Orthorhombic Pt5IrSi3 from first principles

This crystal was derived from Pt5PdSi3 (Amm2; itself made from Pt2Si by substitution) by replacing Pd by Ir.

The geometry is from r2SCAN (our DFT code, 500 eV cutoff) under symmetry constraints. Single-point runs followed with the hybrid HSE06 (our DFT code). Values from PBEsol (our DFT code) and the machine-learned potential PET-OMat-S follow a separate relaxation.

Computing times, on virtual CPUs of a shared AMD EPYC server
Method | k-points | One run
r2SCAN (our DFT code) | 9×6×6 | 2.1 min on 1 CPU
r2SCAN (GPAW) | 9×6×6 | not given
PBEsol (our DFT code) | 9×6×6 | 85 s on 1 CPU
MS-B86bl (VASP) | 9×6×6 | not given
r2SCAN (our DFT code, second run) | 9×6×6 | 53 s on 1 CPU
HSE06 (our DFT code) | 9×6×6 | 59 s on 8 CPUs
PET-OMat-S | n/a | under 1 s on 1 CPU
One run is the wall time to compute the 9-atom cell from scratch, at fixed geometry with those k-points, plus any analysis of its bands, orbitals and charges, which differs between methods.

HSE06 tends to make a metal's bands too wide and its moments too large, so a GGA is often nearer to measurement. The density of states is a broadened average over interpolated bands, and can be 20% or more from the value at the Fermi level itself.

The crystal is orthorhombic (Amm2). Its primitive cell in POSCAR format:
Pt5IrSi3
1.0
3.674 0 0
0 5.7041 3.1295
0 -5.7041 3.1295
Si Ir Pt
3 1 5
Direct
0 0.6779 0.3485
0 0.3485 0.6779
0.5 0.9938 0.9938
0 0.7384 0.7384
0.5 0.3785 0.3785
0.5 0.9757 0.6006
0.5 0.6006 0.9757
0 0.2832 0.0035
0 0.0035 0.2832

Property | Method and value
Formation energy (eV/atom) | r2SCAN gives −0.607, PBEsol gives −0.618, PET-OMat-S gives −0.600
Volume per atom (Å³) | r2SCAN gives 14.57, PBEsol gives 14.33, PET-OMat-S gives 14.87
Bulk modulus (GPa) | PBEsol gives 226
Density of states at E_F (states/eV per atom) | r2SCAN gives 0.41, HSE06 gives 0.32, PBEsol gives 0.43
Shear modulus (GPa) | PBEsol gives 32
Debye temperature from elasticity (K) | PBEsol gives 195
Highest phonon at Γ (cm⁻¹) | PBEsol gives 413, PET-OMat-S gives 407

It has no band gap in r2SCAN, and the states at the Fermi level are mainly Pt d and Ir d. It has none in HSE06 either.

At 0 K, PBEsol finds an imaginary vibration in a supercell of 144 atoms, which may only come from too few k-points.